Ga4Al3N4As3 (Cm)

Ga4Al3N4As3 was built from Ga4Al3N4P3 (Cm; itself made from GaN by substitution) by replacing P by As.

VASP relaxed the cell in PBEsol, with PBE PAW potentials (N, Al, Ga_d, As), a 520 eV cutoff, Gaussian smearing of 0.1 eV. A copy was also relaxed with the machine-learned potential MACE-MPA-0.

Computing times, on virtual CPUs of a shared server
Method | k-points | Work | Runs | Total CPU time
PBEsol (VASP) | 10×10×3 | 4 cells of 14 atoms, relaxed | 31 | 6.4 h
MACE-MPA-0 | n/a | 4 cells of 14 atoms, relaxed, some with phonons and elastic constants | 342 | 4.6 min
This crystal was computed as one of a series. A total includes any relaxation, mostly from another method's geometry, and further runs for band edges, spin states, other properties or references, whose cells and meshes can differ.

The density of states is a broadened average over interpolated bands, and can be 20% or more from the value at the Fermi level itself.

data_Ga4Al3N4As3
_symmetry_space_group_name_H-M 'Cm'
_symmetry_Int_Tables_number 8
_cell_length_a 11.517
_cell_length_b 3.498
_cell_length_c 10.528
_cell_angle_alpha 90
_cell_angle_beta 94.89
_cell_angle_gamma 90
loop_
_atom_site_label
_atom_site_fract_x
_atom_site_fract_y
_atom_site_fract_z
N1 0.3916 0 0.3123
N2 0.6821 0 0.4472
N3 0.5288 0 0.9118
N4 0.8268 0 0.0368
Al1 0.9805 0 0.9817
Al2 0.5593 0 0.3117
Al3 0.697 0 0.906
As1 0.1081 0 0.1745
As2 0.9662 0 0.5912
As3 0.2451 0 0.763
Ga1 0.3117 0 0.1378
Ga2 0.8404 0 0.3935
Ga3 0.1638 0 0.5425
Ga4 0.4488 0 0.7401

At 0 K, MACE-MPA-0 finds no imaginary vibration in a supercell of 56 atoms.

Property | Method and value
Formation energy (eV/atom) | PBEsol gives −0.485, MACE-MPA-0 gives −0.476
Volume per atom (Å³) | PBEsol gives 15.09, MACE-MPA-0 gives 15.44
Bulk modulus (GPa) | MACE-MPA-0 gives 93
Density of states within 0.4 eV of E_F (states/eV per atom) | PBEsol gives 0.07

It has no band gap in PBEsol.